Cd2Zn3Te5 (I-4m2)

The starting structure is that of ZnTe (F-43m), with 2/5 of the Zn replaced by Cd in one ordered arrangement.

Method
VASP relaxed the cell in PBEsol, with PBE PAW potentials (Zn, Cd, Te), a 450 eV cutoff, Gaussian smearing of 0.02 eV. A copy was also relaxed with the machine-learned potential SevenNet-l3i5.

Computing times, on virtual CPUs of a shared server
Method | k-points | One run
PBEsol (VASP) | 6×6×6 | 2.4 min on 2 CPUs
LAK (VASP) | 6×6×6 | 19 min on 8 CPUs
HSE06+D3(BJ) (VASP) | 3×3×3 | 5.4 min on 8 CPUs
SevenNet-l3i5 | n/a | under 1 s on 1 CPU
One run is the wall time to compute the 10-atom cell from scratch, at fixed geometry with those k-points, plus any analysis of its bands, orbitals and charges, which differs between methods.

Properties
Formation energy (eV/atom): PBEsol gives −0.381, SevenNet-l3i5 gives −0.471
Bulk modulus (GPa): PBEsol gives 47, SevenNet-l3i5 gives 40
Shear modulus (GPa): PBEsol gives 19, SevenNet-l3i5 gives 16

Local-orbital LDA in the program SIESTA disagrees on the formation energy, giving −0.250 eV/atom.

Experiment
A sample of this composition has been made, with a cell that fits F-43m (Katayama et al., 2003).

Stability
At 0 K, PBEsol finds no imaginary vibration at the zone centre.

Structure
The crystal is tetragonal (I-4m2). Its primitive cell in POSCAR format:
Cd2Zn3Te5
1.0
0 -4.3992 0
-4.3992 0 0
2.1996 -2.1996 -15.6815
Zn Cd Te
3 2 5
Direct
0.5 0.5 0
0.297 0.703 0.4059
0.703 0.297 0.5941
0.8985 0.1015 0.203
0.1015 0.8985 0.797
0.9533 0.5467 0.0934
0.3437 0.1563 0.3126
0.75 0.75 0.5
0.1563 0.3437 0.6874
0.5467 0.9533 0.9066

Zn has 4 Te at 2.64 to 2.65 Å; Cd has 4 Te at 2.79 Å.